Relaxed structures from a DFT study of C on O's site in MgO (Fm-3m)

They can include metastable forms and reference structures, such as a clean host or a free molecule. Learned potentials proposed many of the starting structures, and made any amorphous part.

A periodic cell (CMg80O79, atomic moments summing to 1.1 μB), relaxed in r2SCAN:
160
Lattice="-4.204 8.408 8.408 -8.408 8.408 -4.204 -4.204 -8.408 8.408" pbc="T T T"
Mg -8.411 6.302 -2.104
O -6.302 6.29 -2.106
O -8.406 8.41 -2.102
O -4.201 2.102 -0.003
Mg -2.104 2.102 -0.003
O -10.508 4.204 -0.001
Mg -8.407 4.204 -0.002
O -6.306 4.205 -0.002
Mg -4.205 4.203 -0.001
Mg -10.507 6.306 -0.001
O -8.406 6.306 -0.003
Mg -6.306 6.303 0.002
Mg -8.404 8.416 -0.004
Mg -6.3 0.001 2.101
O -4.2 0 2.1
Mg -2.104 -0.005 2.102
O -10.506 2.097 2.086
Mg -8.392 2.1 2.085
O -6.295 2.102 2.09
Mg -4.204 2.103 2.099
O -2.117 2.106 2.106
Mg -10.507 4.206 2.099
O -8.408 4.204 2.098
Mg -6.307 4.204 2.101
O -4.208 4.208 2.102
O -10.508 6.305 2.102
Mg -8.408 6.306 2.102
O -6.308 6.306 2.102
Mg -10.509 8.407 2.103
O -8.408 8.407 2.105
Mg -6.309 8.406 2.105
O -10.521 10.51 2.114
Mg -8.424 10.512 2.119
Mg -10.515 12.611 2.103
Mg -10.475 2.065 4.129
Mg -6.3 -2.104 4.206
O -4.198 -2.105 4.205
Mg -12.604 0.002 4.207
O -10.502 -0.047 4.159
Mg -8.396 -0.011 4.194
O -6.294 -0.005 4.2
Mg -4.2 -0.004 4.202
O -2.103 -0.001 4.203
O -12.609 2.101 4.207
O -8.365 2.094 4.161
Mg -6.291 2.099 4.188
O -4.204 2.102 4.204
Mg -2.117 2.105 4.22
Mg -12.607 4.2 4.212
O -10.509 4.201 4.207
Mg -8.412 4.196 4.208
O -6.304 4.205 4.205
Mg -4.207 4.208 4.206
O -2.113 4.209 4.208
O -12.61 6.309 4.205
Mg -10.509 6.309 4.202
O -8.409 6.306 4.207
Mg -6.309 6.305 4.206
O -4.209 6.309 4.203
Mg -12.611 8.409 4.205
O -10.51 8.407 4.206
Mg -8.409 8.408 4.206
O -6.308 8.408 4.205
Mg -10.515 10.508 4.208
O -8.411 10.51 4.21
O -10.511 12.606 4.205
Mg -6.299 -4.208 6.31
O -4.197 -4.21 6.307
Mg -8.391 -2.12 6.304
O -6.293 -2.115 6.307
Mg -4.198 -2.108 6.308
Mg -10.476 -0.075 6.27
O -8.364 -0.044 6.299
Mg -6.289 -0.018 6.303
O -4.199 -0.004 6.306
Mg -12.688 2.137 6.341
C -10.51 2.102 6.306
Mg -8.332 2.067 6.272
O -6.29 2.098 6.302
Mg -4.204 2.1 6.309
O -12.655 4.248 6.313
O -8.41 4.202 6.306
Mg -6.304 4.209 6.306
O -4.208 4.204 6.308
Mg -10.544 4.279 6.342
Mg -12.629 6.323 6.308
O -10.514 6.322 6.31
Mg -8.405 6.31 6.308
O -6.307 6.307 6.307
Mg -4.205 6.306 6.305
O -12.615 8.414 6.306
Mg -10.51 8.411 6.307
O -8.406 8.408 6.306
Mg -6.304 8.408 6.307
Mg -12.613 10.512 6.306
O -10.51 10.51 6.306
Mg -8.407 10.508 6.306
O -12.614 12.612 6.305
Mg -10.51 12.609 6.305
O -8.405 12.606 6.306
O -6.308 -4.206 8.409
O -8.411 -2.105 8.407
Mg -6.306 -2.102 8.408
O -10.511 0.003 8.406
Mg -8.413 0.003 8.399
O -6.304 0.002 8.406
O -8.411 2.103 8.405
Mg -6.304 2.102 8.411
O -4.207 2.102 8.411
Mg -12.623 4.215 8.419
Mg -8.416 4.202 8.405
O -6.307 4.202 8.407
Mg -4.205 4.202 8.409
O -12.619 6.316 8.411
Mg -10.513 6.324 8.424
O -8.407 6.31 8.408
Mg -6.306 6.306 8.408
O -4.205 6.302 8.408
Mg -12.612 8.41 8.406
O -10.509 8.414 8.407
Mg -8.407 8.409 8.408
O -6.305 8.41 8.409
O -12.609 10.51 8.403
Mg -10.505 10.512 8.404
O -12.655 2.11 8.451
Mg -10.545 2.139 8.483
O -10.517 4.25 8.453
Mg -6.322 -4.187 10.513
Mg -8.414 -2.096 10.508
O -6.319 -2.089 10.51
O -8.414 0.005 10.509
Mg -6.312 0.004 10.507
O -10.514 2.106 10.526
Mg -8.406 2.104 10.514
O -6.307 2.103 10.509
O -12.618 4.207 10.52
Mg -10.513 4.221 10.527
O -8.408 4.204 10.512
Mg -6.308 4.204 10.509
O -14.716 6.296 10.5
Mg -12.612 6.306 10.51
O -10.508 6.316 10.52
Mg -8.406 6.306 10.511
O -6.305 6.304 10.509
Mg -14.711 8.392 10.493
O -12.605 8.405 10.5
Mg -6.312 -2.1 12.61
Mg -8.411 0.001 12.612
O -6.309 0.001 12.606
Mg -10.511 2.102 12.616
O -8.408 2.102 12.612
Mg -6.305 2.102 12.608
Mg -12.611 4.202 12.615
O -10.507 4.203 12.618
Mg -8.405 4.203 12.612
Mg -14.711 6.288 12.596
O -12.605 6.296 12.61
O -8.408 0 14.712
O -10.509 2.101 14.715
Mg -8.41 2.1 14.71

A periodic cell (CMg80O79, charge +2, atomic moments summing to 1.2 μB), relaxed in r2SCAN:
160
Lattice="-4.204 8.408 8.408 -8.408 8.408 -4.204 -4.204 -8.408 8.408" pbc="T T T"
O -4.205 4.204 -2.095
Mg -8.419 6.274 -2.121
O -6.305 6.281 -2.103
O -8.442 8.38 -2.145
Mg -2.182 2.103 -0.08
Mg -8.351 8.329 -0.053
O -4.227 2.102 -0.003
O -10.503 4.207 0.001
Mg -8.405 4.198 0
O -6.309 4.198 0.01
Mg -4.216 4.206 0.001
Mg -10.502 6.301 -0.004
O -8.398 6.299 -0.005
Mg -6.289 6.274 0.018
O -10.453 8.47 -0.021
O -8.385 8.468 2.049
O -10.452 10.51 2.044
Mg -6.321 0.003 2.112
O -4.216 0 2.11
Mg -2.136 -0.035 2.089
O -10.511 2.102 2.09
Mg -8.412 2.102 2.098
O -6.33 2.102 2.117
Mg -4.256 2.102 2.086
O -2.185 2.102 2.105
Mg -10.509 4.215 2.088
O -8.419 4.199 2.113
Mg -6.321 4.201 2.112
O -4.216 4.204 2.111
O -10.494 6.321 2.092
Mg -8.404 6.296 2.102
O -6.311 6.298 2.116
Mg -10.491 8.418 2.085
Mg -6.291 8.37 2.138
Mg -10.491 12.602 2.085
Mg -8.394 10.51 2.284
Mg -10.538 2.102 4.105
Mg -6.31 -2.091 4.213
O -4.194 -2.085 4.205
O -10.523 0.02 4.228
Mg -8.421 0.001 4.212
O -6.326 0.007 4.218
Mg -4.232 -0.007 4.201
Mg -6.324 2.102 4.21
O -4.253 2.102 4.207
Mg -2.284 2.102 4.189
O -10.522 4.184 4.227
Mg -8.421 4.203 4.212
O -6.326 4.197 4.218
Mg -4.232 4.21 4.201
Mg -10.509 6.329 4.19
O -8.416 6.311 4.203
Mg -6.31 6.295 4.213
O -4.194 6.288 4.205
Mg -12.6 8.413 4.196
O -10.494 8.422 4.189
Mg -8.403 8.398 4.231
O -6.306 8.399 4.213
O -12.593 10.51 4.194
Mg -10.518 10.51 4.225
O -8.41 10.51 4.248
Mg -12.6 12.608 4.196
O -10.493 12.598 4.189
O -8.466 2.102 4.262
Mg -12.911 2.101 6.036
Mg -6.308 -4.192 6.303
O -4.2 -4.191 6.3
Mg -8.4 -2.116 6.311
O -6.307 -2.091 6.306
Mg -4.197 -2.088 6.299
Mg -10.516 -0.12 6.312
O -8.436 0.024 6.32
Mg -6.296 -0.003 6.312
O -4.187 0.014 6.29
Mg -8.311 2.102 6.34
O -6.295 2.102 6.316
Mg -4.217 2.102 6.315
O -12.646 4.232 6.262
O -8.436 4.18 6.32
Mg -6.296 4.208 6.311
O -4.187 4.19 6.29
Mg -10.516 4.324 6.311
Mg -12.623 6.339 6.287
O -10.51 6.331 6.305
Mg -8.4 6.321 6.311
O -6.307 6.295 6.306
Mg -4.197 6.292 6.299
O -12.606 8.414 6.3
Mg -10.511 8.417 6.311
O -8.41 8.408 6.313
Mg -6.308 8.396 6.303
Mg -12.603 10.51 6.314
O -10.514 10.51 6.31
Mg -8.427 10.51 6.31
O -12.606 12.606 6.3
Mg -10.511 12.603 6.311
C -10.939 2.102 6.738
O -11.942 2.103 7.74
O -4.23 -6.306 8.335
O -6.314 -4.212 8.403
Mg -4.212 -4.166 8.376
O -8.4 -2.11 8.413
Mg -6.302 -2.099 8.403
O -4.197 -2.087 8.394
O -10.465 -0.028 8.445
Mg -8.374 -0.034 8.422
O -6.293 -0.001 8.407
O -8.331 2.102 8.441
Mg -6.267 2.102 8.428
O -14.657 4.142 8.387
O -10.465 4.232 8.444
Mg -8.374 4.238 8.422
O -6.293 4.206 8.407
Mg -12.555 4.282 8.354
Mg -14.706 6.31 8.404
O -12.602 6.313 8.403
Mg -10.493 6.338 8.426
O -8.4 6.314 8.412
Mg -6.302 6.304 8.403
O -4.197 6.292 8.394
O -14.707 8.404 8.409
Mg -12.609 8.414 8.409
O -10.513 8.414 8.418
Mg -8.42 8.406 8.409
O -6.313 8.417 8.403
Mg -4.212 8.371 8.376
Mg -14.693 10.51 8.42
O -12.61 10.51 8.413
Mg -10.524 10.51 8.41
Mg -10.237 2.102 8.71
Mg -6.34 -4.169 10.497
Mg -8.408 -2.104 10.518
O -6.31 -2.098 10.511
O -8.4 0.008 10.523
Mg -6.292 -0.002 10.516
O -6.28 2.102 10.524
O -12.589 4.145 10.457
Mg -10.495 4.241 10.546
O -8.4 4.196 10.523
Mg -6.292 4.206 10.516
O -14.698 6.29 10.5
Mg -12.608 6.315 10.51
O -10.515 6.314 10.524
Mg -8.408 6.307 10.517
O -6.309 6.301 10.512
Mg -14.713 8.397 10.496
O -12.623 8.413 10.521
O -10.512 2.102 10.594
Mg -8.322 2.102 10.593
Mg -8.398 -0.014 12.622
O -8.396 2.102 12.629
Mg -12.608 4.215 12.64
O -10.51 4.214 12.62
Mg -8.397 4.218 12.622
Mg -14.713 6.284 12.599
O -12.621 6.302 12.611
Mg -10.492 2.102 12.653
O -8.404 -0.013 14.708
O -10.518 2.102 14.704
Mg -8.414 2.102 14.688

A periodic cell (CMg80O79, charge +4), relaxed in r2SCAN:
160
Lattice="-4.204 8.408 8.408 -8.408 8.408 -4.204 -4.204 -8.408 8.408" pbc="T T T"
O -4.202 4.195 -2.09
Mg -8.406 6.182 -2.089
O -6.315 6.262 -2.094
O -8.204 8.612 -1.862
O -4.211 2.098 0.008
Mg -2.157 2.103 -0.039
Mg -8.422 4.157 0.008
O -6.316 4.176 0.007
Mg -4.215 4.189 0.002
Mg -6.324 6.182 0.001
O -8.412 6.265 0.003
Mg -8.61 8.201 0.203
O -4.231 -0.001 2.108
Mg -2.221 0.001 2.115
O -10.513 2.099 2.06
Mg -8.401 2.097 2.076
O -6.327 2.102 2.117
Mg -4.251 2.11 2.093
O -2.143 2.098 2.109
Mg -10.515 4.206 2.079
O -8.422 4.187 2.121
Mg -6.32 4.189 2.113
O -4.227 4.216 2.1
O -10.506 6.299 2.106
O -6.332 6.344 2.066
O -8.411 8.403 2.139
O -10.466 10.495 2.053
Mg -10.501 12.597 2.084
Mg -8.416 6.251 2.16
Mg -10.557 8.404 2.15
Mg -6.327 8.408 2.22
Mg -8.409 10.496 2.22
Mg -10.505 2.105 4.026
Mg -2.154 -2.154 4.206
Mg -6.31 -2.102 4.211
O -4.216 -2.109 4.201
O -10.518 0.03 4.203
Mg -8.372 0 4.164
O -6.318 0.002 4.214
Mg -4.242 -0.012 4.213
O -2.137 -0.004 4.203
O -12.576 2.095 4.207
Mg -6.292 2.105 4.198
O -4.225 2.105 4.2
Mg -2.218 2.09 4.196
Mg -8.415 4.194 4.222
O -6.322 4.205 4.215
Mg -4.222 4.212 4.201
O -12.606 6.308 4.207
Mg -10.513 6.333 4.204
O -8.415 6.292 4.229
Mg -6.311 6.298 4.224
O -4.211 6.304 4.192
Mg -12.609 8.415 4.212
O -10.509 8.414 4.21
O -6.312 8.402 4.231
O -12.596 10.511 4.194
Mg -10.514 10.505 4.22
O -8.407 10.506 4.23
Mg -12.6 12.596 4.197
O -10.501 12.597 4.19
O -8.463 2.091 4.264
O -10.521 4.154 4.26
Mg -8.421 8.398 4.251
O -12.589 14.757 4.25
Mg -10.332 -0.228 6.125
Mg -12.837 2.288 6.126
Mg -6.304 -4.207 6.31
O -4.199 -4.207 6.309
Mg -8.367 -2.16 6.309
O -6.31 -2.102 6.316
Mg -4.208 -2.104 6.306
O -8.411 0.033 6.318
Mg -6.267 -0.012 6.305
O -4.202 -0.002 6.306
Mg -8.229 2.108 6.308
O -6.264 2.107 6.311
Mg -4.199 2.104 6.31
O -12.581 4.21 6.314
O -8.456 4.157 6.325
Mg -6.274 4.22 6.311
O -4.186 4.21 6.301
Mg -10.506 4.39 6.305
Mg -8.392 6.335 6.32
O -6.299 6.304 6.325
Mg -4.199 6.3 6.292
Mg -12.626 6.358 6.298
O -10.508 6.354 6.312
O -12.619 8.417 6.302
Mg -10.514 8.426 6.316
O -8.395 8.41 6.328
Mg -6.306 8.406 6.309
Mg -12.608 10.5 6.308
O -10.508 10.503 6.308
Mg -8.416 10.504 6.315
O -12.612 12.584 6.303
Mg -10.503 12.562 6.301
C -11.527 1.087 7.322
O -10.753 0.205 8.205
O -12.412 1.863 8.203
O -6.304 -4.207 8.425
Mg -4.203 -4.159 8.37
O -8.461 -2.058 8.394
Mg -6.298 -2.099 8.408
Mg -8.308 0.008 8.402
O -6.294 0.005 8.403
O -8.409 2.098 8.375
Mg -6.258 2.111 8.422
O -14.672 4.161 8.384
O -10.519 4.21 8.375
O -6.293 4.212 8.409
Mg -12.607 4.314 8.398
Mg -8.361 4.252 8.409
O -12.615 6.326 8.4
O -8.4 6.316 8.416
Mg -6.288 6.319 8.421
Mg -10.506 6.358 8.422
Mg -12.614 8.418 8.4
O -10.514 8.416 8.416
Mg -8.425 8.413 8.41
O -12.62 10.502 8.406
Mg -10.519 10.5 8.407
O -6.254 8.424 8.461
Mg -10.331 2.288 8.63
Mg -6.371 -4.153 10.507
Mg -8.433 -2.088 10.502
O -6.321 -2.094 10.501
O -8.466 0.016 10.461
Mg -6.299 0.004 10.51
O -10.523 2.096 10.547
O -6.313 2.098 10.499
O -12.598 4.159 10.463
O -8.419 4.199 10.495
Mg -6.306 4.19 10.509
O -14.71 6.298 10.497
Mg -12.614 6.318 10.506
O -10.524 6.306 10.511
Mg -8.425 6.306 10.514
O -6.266 6.344 10.523
Mg -14.706 8.395 10.46
O -12.623 8.413 10.511
Mg -10.52 8.412 10.508
Mg -8.369 2.103 10.56
Mg -10.515 4.25 10.564
Mg -6.317 -2.089 12.6
Mg -8.41 -0.004 12.616
O -6.321 -0.004 12.592
O -8.416 2.098 12.608
Mg -6.304 2.095 12.6
Mg -12.612 4.197 12.628
O -10.519 4.205 12.622
Mg -8.417 4.201 12.614
O -6.316 4.197 12.601
Mg -14.712 6.245 12.561
O -12.628 6.308 12.619
Mg -10.51 2.107 12.652
O -8.4 -0.001 14.701
O -10.502 2.099 14.728
Mg -8.417 2.108 14.675
Mg -8.397 0.006 16.714

A periodic cell (CMg80O79, charge -1, atomic moments summing to 0.6 μB), relaxed in r2SCAN:
160
Lattice="-4.204 8.408 8.408 -8.408 8.408 -4.204 -4.204 -8.408 8.408" pbc="T T T"
Mg -8.407 6.31 -2.104
O -6.301 6.296 -2.107
O -8.437 8.378 -2.108
O -4.206 2.102 -0.006
Mg -2.111 2.103 -0.015
O -10.506 4.205 0.004
Mg -8.405 4.206 0.003
O -6.304 4.203 -0.001
Mg -4.205 4.206 -0.001
Mg -10.504 6.311 -0.002
O -8.408 6.301 0.001
Mg -6.305 6.309 0
Mg -8.392 8.424 -0.017
Mg -6.304 0.004 2.108
O -4.2 0.003 2.101
Mg -2.098 0.001 2.099
O -10.511 2.098 2.093
Mg -8.405 2.101 2.107
O -6.294 2.103 2.096
Mg -4.201 2.103 2.101
O -2.111 2.106 2.094
Mg -10.509 4.205 2.105
O -8.405 4.205 2.098
Mg -6.309 4.203 2.107
O -4.207 4.204 2.102
O -10.508 6.315 2.094
Mg -8.408 6.306 2.102
O -6.307 6.298 2.109
Mg -10.506 8.41 2.097
O -8.41 8.408 2.105
Mg -6.306 8.407 2.099
O -10.521 10.51 2.108
Mg -8.411 10.512 2.096
Mg -10.511 12.609 2.096
O -10.509 -0.068 4.135
Mg -6.304 -2.098 4.207
O -4.199 -2.099 4.205
Mg -12.606 0.005 4.204
Mg -8.411 0.003 4.21
O -6.293 0 4.202
Mg -4.2 0.001 4.203
O -2.106 0.001 4.203
Mg -10.541 2.071 4.196
O -8.376 2.098 4.175
Mg -6.307 2.101 4.207
O -4.204 2.102 4.204
Mg -2.1 2.104 4.201
Mg -12.609 4.199 4.207
O -10.513 4.236 4.173
Mg -8.423 4.189 4.221
O -6.301 4.203 4.205
Mg -4.207 4.204 4.205
O -2.114 4.205 4.206
Mg -10.51 6.303 4.203
O -8.407 6.311 4.203
Mg -6.311 6.301 4.206
O -4.208 6.303 4.203
Mg -12.61 8.406 4.205
O -10.511 8.409 4.205
Mg -8.41 8.407 4.201
O -6.31 8.407 4.2
O -12.61 10.51 4.21
Mg -10.512 10.51 4.202
O -8.414 10.51 4.199
O -10.513 12.609 4.203
Mg -6.302 -4.206 6.304
O -4.204 -4.201 6.294
Mg -8.396 -2.111 6.305
O -6.288 -2.118 6.304
Mg -4.198 -2.105 6.306
O -8.338 -0.068 6.307
Mg -10.477 -0.008 6.275
Mg -6.295 -0.011 6.309
O -4.2 0 6.306
Mg -12.62 2.134 6.273
C -10.51 2.102 6.306
Mg -8.399 2.07 6.339
O -6.296 2.098 6.314
Mg -4.206 2.101 6.307
Mg -10.542 4.212 6.338
O -8.378 4.234 6.312
Mg -6.31 4.204 6.31
O -4.207 4.201 6.307
O -12.681 4.272 6.305
Mg -12.624 6.315 6.307
O -10.514 6.317 6.31
Mg -8.408 6.303 6.308
O -6.301 6.312 6.304
Mg -4.205 6.305 6.304
O -12.609 8.411 6.31
Mg -10.509 8.406 6.307
O -8.411 8.409 6.303
Mg -6.306 8.407 6.302
Mg -12.609 10.511 6.313
O -10.51 10.51 6.306
Mg -8.41 10.51 6.299
O -12.608 12.612 6.309
Mg -10.51 12.614 6.305
O -8.41 12.609 6.302
O -4.272 -6.306 8.338
O -6.319 -4.199 8.399
O -8.406 -2.111 8.413
Mg -6.306 -2.102 8.408
O -4.205 -2.093 8.403
O -10.506 -0.031 8.439
Mg -8.411 0.005 8.405
O -6.292 -0.004 8.416
O -12.643 2.106 8.437
Mg -10.478 2.133 8.416
Mg -6.296 2.102 8.423
Mg -12.608 4.202 8.402
Mg -8.413 4.2 8.408
O -6.297 4.208 8.415
Mg -4.206 4.206 8.409
O -12.618 6.319 8.414
Mg -10.51 6.316 8.421
O -8.403 6.316 8.413
Mg -6.305 6.306 8.408
O -4.208 6.297 8.403
Mg -12.61 8.408 8.412
O -10.505 8.412 8.409
Mg -8.405 8.407 8.407
O -6.314 8.404 8.401
Mg -14.709 10.51 8.414
O -12.605 10.51 8.413
Mg -10.507 10.511 8.41
O -8.339 2.102 8.478
O -10.51 4.273 8.476
Mg -6.316 -4.192 10.508
Mg -8.413 -2.098 10.51
O -6.323 -2.086 10.512
O -8.407 -0.002 10.522
Mg -6.309 0.002 10.512
O -10.509 2.107 10.518
Mg -8.397 2.104 10.521
O -6.287 2.103 10.532
O -12.618 4.206 10.517
Mg -10.509 4.218 10.519
O -8.4 4.211 10.526
Mg -6.305 4.205 10.513
O -14.717 6.289 10.493
Mg -12.612 6.306 10.51
O -10.506 6.324 10.527
Mg -8.406 6.307 10.512
O -6.309 6.301 10.512
Mg -14.714 8.395 10.501
O -12.605 8.407 10.503
Mg -6.307 -2.106 12.609
Mg -8.411 -0.004 12.611
O -6.306 0 12.613
Mg -10.514 2.102 12.605
O -8.408 2.102 12.612
Mg -12.613 4.204 12.608
O -10.51 4.205 12.611
Mg -8.405 4.209 12.613
Mg -14.713 6.297 12.599
O -12.605 6.293 12.606
O -8.415 -0.007 14.698
O -10.528 2.101 14.691
Mg -8.418 2.1 14.703

A periodic cell (CMg80O79, charge +1, atomic moments summing to 1.8 μB), relaxed in r2SCAN:
160
Lattice="-4.204 8.408 8.408 -8.408 8.408 -4.204 -4.204 -8.408 8.408" pbc="T T T"
O -4.202 4.199 -2.099
Mg -8.422 6.285 -2.103
O -6.306 6.274 -2.102
O -8.403 8.413 -2.101
O -4.209 2.102 0
Mg -2.123 2.102 -0.014
Mg -8.409 4.202 -0.005
O -6.309 4.199 0.002
Mg -4.208 4.202 0.001
O -8.405 6.307 -0.003
Mg -6.306 6.285 0.014
Mg -8.409 8.405 0.002
Mg -6.307 0.001 2.104
O -4.21 -0.002 2.103
Mg -2.123 -0.014 2.101
O -10.509 2.102 2.072
Mg -8.394 2.102 2.081
O -6.307 2.102 2.103
Mg -4.213 2.102 2.1
O -2.132 2.102 2.101
Mg -10.509 4.218 2.081
O -8.412 4.202 2.101
Mg -6.307 4.203 2.104
O -4.21 4.206 2.103
O -10.508 6.307 2.1
Mg -8.408 6.306 2.102
O -6.308 6.305 2.104
Mg -10.508 8.409 2.1
O -8.404 8.41 2.102
Mg -6.307 8.394 2.123
O -10.509 10.51 2.1
Mg -8.422 10.51 2.123
Mg -10.509 12.611 2.1
Mg -10.51 2.102 4.062
Mg -6.305 -2.101 4.207
O -4.204 -2.102 4.204
Mg -2.103 -2.101 4.202
O -10.511 0.005 4.21
Mg -8.407 -0.003 4.201
O -6.309 0.002 4.208
Mg -4.204 -0.003 4.204
O -2.099 0.002 4.2
O -12.606 2.102 4.21
O -8.414 2.102 4.21
Mg -6.287 2.102 4.192
O -4.204 2.102 4.204
Mg -2.121 2.102 4.216
O -10.511 4.199 4.21
Mg -8.407 4.206 4.201
O -6.309 4.202 4.208
Mg -4.204 4.207 4.204
O -12.609 6.305 4.207
Mg -10.509 6.327 4.19
O -8.411 6.305 4.207
Mg -6.305 6.305 4.207
O -4.204 6.306 4.204
Mg -12.608 8.411 4.203
O -10.507 8.413 4.202
Mg -8.407 8.41 4.209
O -6.305 8.405 4.21
O -12.607 10.51 4.204
Mg -10.51 10.51 4.207
O -8.408 10.51 4.21
Mg -12.608 12.609 4.203
O -10.507 12.607 4.202
O -12.609 14.715 4.207
Mg -6.304 -4.205 6.307
O -4.2 -4.206 6.309
Mg -8.394 -2.123 6.307
O -6.304 -2.103 6.309
Mg -4.201 -2.103 6.305
Mg -10.51 -0.143 6.306
O -8.413 0.005 6.305
Mg -6.285 -0.014 6.307
O -4.197 -0.002 6.305
Mg -12.754 2.102 6.305
C -10.51 2.102 6.306
Mg -8.266 2.102 6.306
O -6.276 2.102 6.307
Mg -4.195 2.102 6.308
O -12.607 4.199 6.307
O -8.413 4.199 6.305
Mg -6.285 4.218 6.307
O -4.197 4.206 6.305
Mg -10.51 4.347 6.306
Mg -12.626 6.327 6.305
O -10.51 6.337 6.306
Mg -8.394 6.327 6.307
O -6.304 6.306 6.309
Mg -4.201 6.307 6.305
O -12.615 8.413 6.303
Mg -10.51 8.42 6.306
O -8.406 8.413 6.309
Mg -6.304 8.409 6.308
Mg -12.609 10.51 6.306
O -10.51 10.51 6.306
Mg -8.411 10.51 6.306
O -12.615 12.607 6.303
Mg -10.51 12.6 6.306
O -6.306 -4.206 8.412
Mg -4.207 -4.201 8.407
O -8.412 -2.102 8.405
Mg -6.306 -2.102 8.408
O -10.509 0.005 8.403
Mg -8.405 -0.003 8.409
O -6.306 0.002 8.404
O -12.606 2.102 8.402
O -8.414 2.102 8.402
Mg -6.285 2.102 8.422
Mg -12.613 4.206 8.411
O -10.509 4.199 8.403
Mg -8.405 4.206 8.409
O -6.306 4.201 8.404
O -12.609 6.305 8.405
Mg -10.511 6.327 8.422
O -8.412 6.305 8.405
Mg -6.306 6.306 8.408
Mg -12.613 8.41 8.403
O -10.513 8.413 8.411
Mg -8.412 8.41 8.409
O -6.306 8.41 8.412
Mg -4.207 8.405 8.407
O -12.612 10.51 8.403
Mg -10.51 10.51 8.405
Mg -10.511 2.102 8.55
Mg -6.327 -4.19 10.509
Mg -8.411 -2.101 10.511
O -6.308 -2.102 10.508
O -8.412 0.002 10.508
Mg -6.308 0.001 10.509
O -10.511 2.102 10.54
Mg -8.396 2.102 10.529
O -6.307 2.102 10.509
O -12.608 4.201 10.51
Mg -10.511 4.218 10.531
O -8.412 4.202 10.508
Mg -6.308 4.203 10.509
O -14.712 6.305 10.508
Mg -12.612 6.306 10.51
O -10.512 6.307 10.512
Mg -8.41 6.305 10.511
O -6.307 6.305 10.508
Mg -14.713 8.394 10.489
O -12.616 8.41 10.51
O -6.303 -4.206 12.608
Mg -6.307 -2.103 12.61
Mg -8.408 -0.003 12.612
O -6.307 -0.002 12.606
Mg -10.512 2.102 12.621
O -8.408 2.102 12.612
Mg -6.304 2.102 12.603
Mg -12.611 4.202 12.617
O -10.509 4.206 12.618
Mg -8.408 4.206 12.612
O -6.307 4.206 12.606
Mg -14.713 6.285 12.598
O -12.615 6.307 12.615
O -8.404 0.002 14.717
O -10.508 2.102 14.715
Mg -8.42 2.102 14.695
